Relaxed structures: Ga3B15P17O

A second O atom was put on P sites at different distances from the first, in O-doped GaB5P6. All runs used one cell of 36 atoms, in which the atoms and the lattice relaxed.

Ga3B15P17O (P31m), relaxed in r2SCAN:
{"group": "P31m", "cell": {"a": 5.566, "c": 16.842}, "sites": [["B", "1a", 0, 0, 0.3431], ["B", "1a", 0, 0, 0.6548], ["B", "2b", "1/3", "2/3", 0.3422], ["B", "2b", "1/3", "2/3", 0.6577], ["B", "3c", 0, 0.2933, 0.8139], ["B", "3c", 0, 0.3339, 0.4996], ["B", "3c", 0, 0.3341, 0.1857], ["Ga", "1a", 0, 0, 0.9794], ["Ga", "2b", "1/3", "2/3", 0.0004], ["O", "1a", 0, 0, 0.8263], ["P", "1a", 0, 0, 0.2255], ["P", "1a", 0, 0, 0.538], ["P", "2b", "1/3", "2/3", 0.2242], ["P", "2b", "1/3", "2/3", 0.5393], ["P", "2b", "1/3", "2/3", 0.8581], ["P", "3c", 0, 0.3118, 0.0694], ["P", "3c", 0, 0.3307, 0.6961], ["P", "3c", 0, 0.334, 0.3818]]}

Ga3B15P17O (P31m), relaxed in PBEsol:
{"group": "P31m", "cell": {"a": 5.529, "c": 16.785}, "sites": [["B", "1a", 0, 0, 0.3438], ["B", "1a", 0, 0, 0.6552], ["B", "2b", "1/3", "2/3", 0.3423], ["B", "2b", "1/3", "2/3", 0.6578], ["B", "3c", 0, 0.2947, 0.8139], ["B", "3c", 0, 0.3331, 0.1861], ["B", "3c", 0, 0.3341, 0.4998], ["Ga", "1a", 0, 0, 0.9709], ["Ga", "2b", "1/3", "2/3", 0.0006], ["O", "1a", 0, 0, 0.8265], ["P", "1a", 0, 0, 0.2267], ["P", "1a", 0, 0, 0.5383], ["P", "2b", "1/3", "2/3", 0.2242], ["P", "2b", "1/3", "2/3", 0.5397], ["P", "2b", "1/3", "2/3", 0.8575], ["P", "3c", 0, 0.3008, 0.0699], ["P", "3c", 0, 0.3315, 0.6962], ["P", "3c", 0, 0.3343, 0.3822]]}

Ga3B15P16O2 (Cm), close pair, relaxed in r2SCAN:
{"group": "Cm", "cell": {"a": 5.343, "b": 9.347, "c": 18.967, "beta": 94.82}, "sites": [["B", "2a", 0.0222, 0, 0.6431], ["B", "2a", 0.1228, 0.5, 0.1979], ["B", "2a", 0.1449, 0.5, 0.5066], ["B", "2a", 0.242, 0.5, 0.7872], ["B", "2a", 0.3956, 0.5, 0.3652], ["B", "4b", 0.0217, 0.334, 0.6465], ["B", "4b", 0.0597, 0.1494, 0.2197], ["B", "4b", 0.146, 0.1674, 0.504], ["B", "4b", 0.225, 0.1656, 0.7854], ["B", "4b", 0.4574, 0.1459, 0.3633], ["Ga", "2a", 0.268, 0, 0.0579], ["Ga", "4b", 0.0694, 0.3487, 0.9727], ["O", "2a", 0.099, 0.5, 0.3463], ["O", "2a", 0.398, 0.5, 0.2017], ["P", "2a", 0.0545, 0, 0.7458], ["P", "2a", 0.1756, 0.5, 0.6101], ["P", "2a", 0.3793, 0.5, 0.8882], ["P", "2a", 0.4659, 0.5, 0.4695], ["P", "4b", 0.0539, 0.3346, 0.7522], ["P", "4b", 0.0912, 0.1644, 0.3256], ["P", "4b", 0.1777, 0.1678, 0.6091], ["P", "4b", 0.1911, 0.1604, 0.888], ["P", "4b", 0.4022, 0.1647, 0.1805], ["P", "4b", 0.4707, 0.1651, 0.4683]]}

Ga3B15P16O2 (Cm), close pair, relaxed in PBEsol:
{"group": "Cm", "cell": {"a": 5.318, "b": 9.297, "c": 18.562, "beta": 96.21}, "sites": [["B", "2a", 0.0301, 0, 0.6451], ["B", "2a", 0.0915, 0.5, 0.1917], ["B", "2a", 0.1407, 0.5, 0.5058], ["B", "2a", 0.2617, 0.5, 0.7925], ["B", "2a", 0.3779, 0.5, 0.3613], ["B", "4b", 0.0288, 0.1475, 0.213], ["B", "4b", 0.03, 0.3339, 0.6488], ["B", "4b", 0.1419, 0.1674, 0.5031], ["B", "4b", 0.2462, 0.1653, 0.7907], ["B", "4b", 0.4417, 0.1451, 0.3592], ["Ga", "2a", 0.2486, 0, 0.0498], ["Ga", "4b", 0.1204, 0.3481, 0.9836], ["O", "2a", 0.0809, 0.5, 0.3417], ["O", "2a", 0.3697, 0.5, 0.1946], ["P", "2a", 0.0714, 0, 0.7501], ["P", "2a", 0.1804, 0.5, 0.6114], ["P", "2a", 0.4047, 0.5, 0.8955], ["P", "2a", 0.4588, 0.5, 0.4678], ["P", "4b", 0.0714, 0.1645, 0.321], ["P", "4b", 0.0717, 0.3346, 0.7564], ["P", "4b", 0.1827, 0.1679, 0.6102], ["P", "4b", 0.2248, 0.1596, 0.8952], ["P", "4b", 0.3693, 0.165, 0.1736], ["P", "4b", 0.4631, 0.1652, 0.4664]]}

Ga3B15P16O2 (Cm), middle pair, relaxed in r2SCAN:
{"group": "Cm", "cell": {"a": 5.513, "b": 9.549, "c": 16.935, "beta": 90.61}, "sites": [["B", "2a", 0.0093, 0, 0.6588], ["B", "2a", 0.167, 0.5, 0.5029], ["B", "2a", 0.1775, 0.5, 0.8122], ["B", "2a", 0.1989, 0.5, 0.1898], ["B", "2a", 0.4957, 0.5, 0.3484], ["B", "4b", 0.004, 0.3315, 0.6585], ["B", "4b", 0.1359, 0.1452, 0.1892], ["B", "4b", 0.1677, 0.1669, 0.502], ["B", "4b", 0.1801, 0.1681, 0.8177], ["B", "4b", 0.4959, 0.1666, 0.3446], ["Ga", "2a", 0.4077, 0.5, 0.9722], ["Ga", "4b", 0.0312, 0.3623, 0.0069], ["O", "2a", 0.1638, 0.5, 0.8945], ["O", "2a", 0.4903, 0.5, 0.1691], ["P", "2a", 0.0158, 0, 0.7763], ["P", "2a", 0.1658, 0.5, 0.3066], ["P", "2a", 0.1708, 0.5, 0.6205], ["P", "2a", 0.4993, 0.5, 0.4641], ["P", "4b", 0.009, 0.3311, 0.7752], ["P", "4b", 0.1589, 0.1643, 0.3064], ["P", "4b", 0.1714, 0.1668, 0.6188], ["P", "4b", 0.1762, 0.1701, 0.9383], ["P", "4b", 0.4892, 0.1674, 0.1473], ["P", "4b", 0.4997, 0.1665, 0.4624]]}

Ga3B15P16O2 (Cm), middle pair, relaxed in PBEsol:
{"group": "Cm", "cell": {"a": 5.488, "b": 9.505, "c": 16.88, "beta": 90.68}, "sites": [["B", "2a", 0.0095, 0, 0.6588], ["B", "2a", 0.1667, 0.5, 0.5029], ["B", "2a", 0.1785, 0.5, 0.812], ["B", "2a", 0.1996, 0.5, 0.1896], ["B", "2a", 0.4948, 0.5, 0.3485], ["B", "4b", 0.0044, 0.3315, 0.6583], ["B", "4b", 0.1334, 0.1443, 0.1892], ["B", "4b", 0.1675, 0.1669, 0.5019], ["B", "4b", 0.1816, 0.1682, 0.8178], ["B", "4b", 0.4951, 0.1666, 0.3446], ["Ga", "2a", 0.41, 0.5, 0.9727], ["Ga", "4b", 0.0328, 0.3625, 0.0077], ["O", "2a", 0.162, 0.5, 0.8947], ["O", "2a", 0.4886, 0.5, 0.169], ["P", "2a", 0.0169, 0, 0.7763], ["P", "2a", 0.1646, 0.5, 0.3065], ["P", "2a", 0.171, 0.5, 0.6204], ["P", "2a", 0.4988, 0.5, 0.4642], ["P", "4b", 0.0101, 0.331, 0.7749], ["P", "4b", 0.158, 0.1644, 0.3064], ["P", "4b", 0.1715, 0.1668, 0.6186], ["P", "4b", 0.1784, 0.1708, 0.9375], ["P", "4b", 0.4874, 0.1677, 0.1479], ["P", "4b", 0.4993, 0.1665, 0.4623]]}

Ga3B15P16O2 (P3), far pair, relaxed in r2SCAN:
{"group": "P3", "cell": {"a": 5.349, "c": 19.188}, "sites": [["B", "1a", 0, 0, 0.3392], ["B", "1a", 0, 0, 0.6448], ["B", "1b", "1/3", "2/3", 0.3644], ["B", "1b", "1/3", "2/3", 0.6372], ["B", "1c", "2/3", "1/3", 0.3608], ["B", "1c", "2/3", "1/3", 0.6418], ["B", "3d", 0.0096, 0.3441, 0.7794], ["B", "3d", 0.0409, 0.3782, 0.2185], ["B", "3d", 0.2924, 0.0025, 0.5026], ["Ga", "1a", 0, 0, 0.0475], ["Ga", "1b", "1/3", "2/3", 0.026], ["Ga", "1c", "2/3", "1/3", 0.046], ["O", "1a", 0, 0, 0.4838], ["O", "1b", "1/3", "2/3", 0.2015], ["P", "1a", 0, 0, 0.1812], ["P", "1a", 0, 0, 0.7485], ["P", "1b", "1/3", "2/3", 0.4665], ["P", "1b", "1/3", "2/3", 0.7383], ["P", "1c", "2/3", "1/3", 0.1808], ["P", "1c", "2/3", "1/3", 0.4642], ["P", "1c", "2/3", "1/3", 0.7467], ["P", "3d", 0.0038, 0.3446, 0.3237], ["P", "3d", 0.0913, 0.4284, 0.8802], ["P", "3d", 0.33, 0.0028, 0.6058]]}

Ga3B15P16O2 (P3), far pair, relaxed in PBEsol:
{"group": "P3", "cell": {"a": 5.325, "c": 18.943}, "sites": [["B", "1a", 0, 0, 0.3568], ["B", "1a", 0, 0, 0.6402], ["B", "1b", "1/3", "2/3", 0.3536], ["B", "1b", "1/3", "2/3", 0.6622], ["B", "1c", "2/3", "1/3", 0.3615], ["B", "1c", "2/3", "1/3", 0.6364], ["B", "3d", 0.045, 0.6693, 0.4977], ["B", "3d", 0.3422, 0.3318, 0.2176], ["B", "3d", 0.3755, 0.3289, 0.7839], ["Ga", "1a", 0, 0, 0.9587], ["Ga", "1b", "1/3", "2/3", 0.956], ["Ga", "1c", "2/3", "1/3", 0.9737], ["O", "1b", "1/3", "2/3", 0.5168], ["O", "1c", "2/3", "1/3", 0.8016], ["P", "1a", 0, 0, 0.2514], ["P", "1a", 0, 0, 0.536], ["P", "1a", 0, 0, 0.822], ["P", "1b", "1/3", "2/3", 0.2492], ["P", "1b", "1/3", "2/3", 0.821], ["P", "1c", "2/3", "1/3", 0.2593], ["P", "1c", "2/3", "1/3", 0.5336], ["P", "3d", 0.0063, 0.6696, 0.3934], ["P", "3d", 0.3371, 0.3249, 0.678], ["P", "3d", 0.421, 0.3277, 0.116]]}
